Relaxed structures: CaAl2B2O7

In CaAl2B2O7 at 2 GPa, every Al atom was replaced by Sc, Ga or In. Each began in the structure of CaAl2B2O7, and the atoms and the lattice relaxed at 2 GPa within its symmetry.

CaAl2B2O7 (R32), at 2 GPa, relaxed in TPSS (VASP):
{"group": "R32", "cell": {"a": 4.807, "c": 23.554}, "sites": [["Al", "6c", 0, 0, 0.4288], ["B", "6c", 0, 0, 0.2676], ["Ca", "3a", 0, 0, 0], ["O", "3b", 0, 0, 0.5], ["O", "18f", 0.0314, 0.3982, 0.9362]]}

CaAl2B2O7 (R32), at 2 GPa, relaxed in HISS (our DFT code):
{"group": "R32", "cell": {"a": 4.764, "c": 23.388}, "sites": [["Al", "6c", 0, 0, 0.4289], ["B", "6c", 0, 0, 0.2674], ["Ca", "3a", 0, 0, 0], ["O", "3b", 0, 0, 0.5], ["O", "18f", 0.0317, 0.4007, 0.9361]]}

CaAl2B2O7 (R32), at 2 GPa, relaxed in HSE06 (VASP):
{"group": "R32", "cell": {"a": 4.782, "c": 23.491}, "sites": [["Al", "6c", 0, 0, 0.4289], ["B", "6c", 0, 0, 0.2673], ["Ca", "3a", 0, 0, 0], ["O", "3b", 0, 0, 0.5], ["O", "18f", 0.0316, 0.4003, 0.936]]}

CaSc2B2O7 (R32), at 2 GPa, relaxed in r2SCAN (our DFT code):
{"group": "R32", "cell": {"a": 4.979, "c": 25.277}, "sites": [["B", "6c", 0, 0, 0.2736], ["Ca", "3a", 0, 0, 0], ["O", "3b", 0, 0, 0.5], ["O", "18f", 0.0025, 0.2768, 0.7259], ["Sc", "6c", 0, 0, 0.4258]]}

CaSc2B2O7 (R32), at 2 GPa, relaxed in PBEsol (our DFT code):
{"group": "R32", "cell": {"a": 4.975, "c": 25.088}, "sites": [["B", "6c", 0, 0, 0.2736], ["Ca", "3a", 0, 0, 0], ["O", "3b", 0, 0, 0.5], ["O", "18f", 0.0034, 0.2783, 0.726], ["Sc", "6c", 0, 0, 0.4255]]}

CaSc2B2O7 (R32), at 2 GPa, relaxed in TPSS (VASP):
{"group": "R32", "cell": {"a": 5.018, "c": 25.437}, "sites": [["B", "6c", 0, 0, 0.2737], ["Ca", "3a", 0, 0, 0], ["O", "3b", 0, 0, 0.5], ["O", "18f", 0.0031, 0.2771, 0.7258], ["Sc", "6c", 0, 0, 0.4256]]}

CaSc2B2O7 (R32), at 2 GPa, relaxed in HISS (our DFT code):
{"group": "R32", "cell": {"a": 4.968, "c": 25.309}, "sites": [["B", "6c", 0, 0, 0.2737], ["Ca", "3a", 0, 0, 0], ["O", "3b", 0, 0, 0.5], ["O", "18f", 0.0003, 0.2747, 0.2741], ["Sc", "6c", 0, 0, 0.4262]]}

CaSc2B2O7 (R32), at 2 GPa, relaxed in HSE06 (VASP):
{"group": "R32", "cell": {"a": 4.992, "c": 25.348}, "sites": [["B", "6c", 0, 0, 0.2734], ["Ca", "3a", 0, 0, 0], ["O", "3b", 0, 0, 0.5], ["O", "18f", 0.0004, 0.2748, 0.7261], ["Sc", "6c", 0, 0, 0.426]]}

CaGa2B2O7 (R32), at 2 GPa, relaxed in r2SCAN (our DFT code):
{"group": "R32", "cell": {"a": 4.823, "c": 24.099}, "sites": [["B", "6c", 0, 0, 0.2688], ["Ca", "3a", 0, 0, 0], ["Ga", "6c", 0, 0, 0.428], ["O", "3b", 0, 0, 0.5], ["O", "18f", 0.017, 0.2919, 0.2708]]}

CaGa2B2O7 (R32), at 2 GPa, relaxed in PBEsol (our DFT code):
{"group": "R32", "cell": {"a": 4.824, "c": 24.047}, "sites": [["B", "6c", 0, 0, 0.269], ["Ca", "3a", 0, 0, 0], ["Ga", "6c", 0, 0, 0.4278], ["O", "3b", 0, 0, 0.5], ["O", "18f", 0.014, 0.2914, 0.271]]}

CaGa2B2O7 (R32), at 2 GPa, relaxed in TPSS (VASP):
{"group": "R32", "cell": {"a": 4.861, "c": 24.289}, "sites": [["B", "6c", 0, 0, 0.269], ["Ca", "3a", 0, 0, 0], ["Ga", "6c", 0, 0, 0.4278], ["O", "3b", 0, 0, 0.5], ["O", "18f", 0.0161, 0.2915, 0.2711]]}

CaGa2B2O7 (R32), at 2 GPa, relaxed in HISS (our DFT code):
{"group": "R32", "cell": {"a": 4.812, "c": 24.045}, "sites": [["B", "6c", 0, 0, 0.2688], ["Ca", "3a", 0, 0, 0], ["Ga", "6c", 0, 0, 0.4282], ["O", "3b", 0, 0, 0.5], ["O", "18f", 0.0205, 0.2925, 0.2708]]}

CaGa2B2O7 (R32), at 2 GPa, relaxed in HSE06 (VASP):
{"group": "R32", "cell": {"a": 4.833, "c": 24.173}, "sites": [["B", "6c", 0, 0, 0.2686], ["Ca", "3a", 0, 0, 0], ["Ga", "6c", 0, 0, 0.4283], ["O", "3b", 0, 0, 0.5], ["O", "18f", 0.0193, 0.2921, 0.2707]]}

CaIn2B2O7 (R32), at 2 GPa, relaxed in r2SCAN (our DFT code):
{"group": "R32", "cell": {"a": 4.986, "c": 25.955}, "sites": [["B", "6c", 0, 0, 0.2744], ["Ca", "3a", 0, 0, 0], ["In", "6c", 0, 0, 0.4255], ["O", "3b", 0, 0, 0.5], ["O", "18f", 0.0137, 0.2815, 0.7248]]}

CaIn2B2O7 (R32), at 2 GPa, relaxed in PBEsol (our DFT code):
{"group": "R32", "cell": {"a": 4.986, "c": 25.816}, "sites": [["B", "6c", 0, 0, 0.2743], ["Ca", "3a", 0, 0, 0], ["In", "6c", 0, 0, 0.4252], ["O", "3b", 0, 0, 0.5], ["O", "18f", 0.0163, 0.2835, 0.7247]]}

CaIn2B2O7 (R32), at 2 GPa, relaxed in TPSS (VASP):
{"group": "R32", "cell": {"a": 5.026, "c": 26.188}, "sites": [["B", "6c", 0, 0, 0.2745], ["Ca", "3a", 0, 0, 0], ["In", "6c", 0, 0, 0.4254], ["O", "3b", 0, 0, 0.5], ["O", "18f", 0.0156, 0.2823, 0.7246]]}

CaIn2B2O7 (R32), at 2 GPa, relaxed in HISS (our DFT code):
{"group": "R32", "cell": {"a": 4.969, "c": 25.886}, "sites": [["B", "6c", 0, 0, 0.2744], ["Ca", "3a", 0, 0, 0], ["In", "6c", 0, 0, 0.4259], ["O", "3b", 0, 0, 0.5], ["O", "18f", 0.0077, 0.2779, 0.7248]]}

CaIn2B2O7 (R32), at 2 GPa, relaxed in HSE06 (VASP):
{"group": "R32", "cell": {"a": 4.993, "c": 26.047}, "sites": [["B", "6c", 0, 0, 0.2743], ["Ca", "3a", 0, 0, 0], ["In", "6c", 0, 0, 0.4259], ["O", "3b", 0, 0, 0.5], ["O", "18f", 0.0096, 0.279, 0.7248]]}
